Relaxed structures: PtSn2

In PtSn2, one Sn atom in 16 was replaced by Co, Ag or Au. All runs used one cell of 24 atoms, in which the atoms and the lattice relaxed.

Co substituting for Sn in PtSn2 (Fm-3m), 1 in 16, spin-polarized, relaxed in r2SCAN (VASP):
{"group": "F-43m", "cell": {"a": 12.861}, "sites": [["Co", "4a", 0, 0, 0], ["Pt", "16e", 0.1236, 0.1236, 0.6236], ["Pt", "16e", 0.1242, 0.1242, 0.1242], ["Sn", "4b", 0, 0, 0.5], ["Sn", "4c", 0.25, 0.25, 0.25], ["Sn", "4d", 0.25, 0.25, 0.75], ["Sn", "24f", 0, 0, 0.2415], ["Sn", "24g", 0.0003, 0.25, 0.25]]}

Co substituting for Sn in PtSn2 (Fm-3m), 1 in 16, spin-polarized, relaxed in PBEsol (VASP):
{"group": "F-43m", "cell": {"a": 12.797}, "sites": [["Co", "4a", 0, 0, 0], ["Pt", "16e", 0.1237, 0.1237, 0.6237], ["Pt", "16e", 0.1247, 0.1247, 0.1247], ["Sn", "4b", 0, 0, 0.5], ["Sn", "4c", 0.25, 0.25, 0.25], ["Sn", "4d", 0.25, 0.25, 0.75], ["Sn", "24f", 0, 0, 0.2398], ["Sn", "24g", 0.0001, 0.25, 0.75]]}

Ag substituting for Sn in PtSn2 (Fm-3m), 1 in 16, relaxed in r2SCAN (VASP):
{"group": "F-43m", "cell": {"a": 12.904}, "sites": [["Ag", "4a", 0, 0, 0], ["Pt", "16e", 0.1238, 0.1238, 0.6238], ["Pt", "16e", 0.1288, 0.1288, 0.1288], ["Sn", "4b", 0, 0, 0.5], ["Sn", "4c", 0.25, 0.25, 0.25], ["Sn", "4d", 0.25, 0.25, 0.75], ["Sn", "24f", 0, 0, 0.2416], ["Sn", "24g", 0.0005, 0.25, 0.75]]}

Ag substituting for Sn in PtSn2 (Fm-3m), 1 in 16, relaxed in PBEsol (VASP):
{"group": "F-43m", "cell": {"a": 12.844}, "sites": [["Ag", "4a", 0, 0, 0], ["Pt", "16e", 0.1237, 0.1237, 0.6237], ["Pt", "16e", 0.1286, 0.1286, 0.1286], ["Sn", "4b", 0, 0, 0.5], ["Sn", "4c", 0.25, 0.25, 0.25], ["Sn", "4d", 0.25, 0.25, 0.75], ["Sn", "24f", 0, 0, 0.2413], ["Sn", "24g", 0.0006, 0.25, 0.75]]}

Au substituting for Sn in PtSn2 (Fm-3m), 1 in 16, relaxed in r2SCAN (VASP):
{"group": "F-43m", "cell": {"a": 12.906}, "sites": [["Au", "4a", 0, 0, 0], ["Pt", "16e", 0.1243, 0.1243, 0.6243], ["Pt", "16e", 0.1294, 0.1294, 0.1294], ["Sn", "4b", 0, 0, 0.5], ["Sn", "4c", 0.25, 0.25, 0.25], ["Sn", "4d", 0.25, 0.25, 0.75], ["Sn", "24f", 0, 0, 0.2408], ["Sn", "24g", 0.0006, 0.25, 0.75]]}

Au substituting for Sn in PtSn2 (Fm-3m), 1 in 16, relaxed in PBEsol (VASP):
{"group": "F-43m", "cell": {"a": 12.85}, "sites": [["Au", "4a", 0, 0, 0], ["Pt", "16e", 0.1243, 0.1243, 0.6243], ["Pt", "16e", 0.1291, 0.1291, 0.1291], ["Sn", "4b", 0, 0, 0.5], ["Sn", "4c", 0.25, 0.25, 0.25], ["Sn", "4d", 0.25, 0.25, 0.75], ["Sn", "24f", 0, 0, 0.2407], ["Sn", "24g", 0.0007, 0.25, 0.75]]}
